Relaxed structures: ZrTiO4

In ZrTiO4, every Ti atom was replaced by Si, Ge or Hf. Each began in the structure of ZrTiO4, and the atoms and the lattice relaxed within its symmetry.

ZrSiO4 (Pnc2), held on the lattice of ZrTiO4, relaxed in PBEsol (Quantum ESPRESSO):
{"group": "Pnc2", "cell": {"a": 5.004, "b": 4.81, "c": 5.594}, "sites": [["O", "4c", 0.2196, 0.1893, 0.8824], ["O", "4c", 0.3239, 0.7355, 0.1298], ["Si", "2b", 0.5, 0, 0.7888], ["Zr", "2a", 0, 0, 0.1868]]}
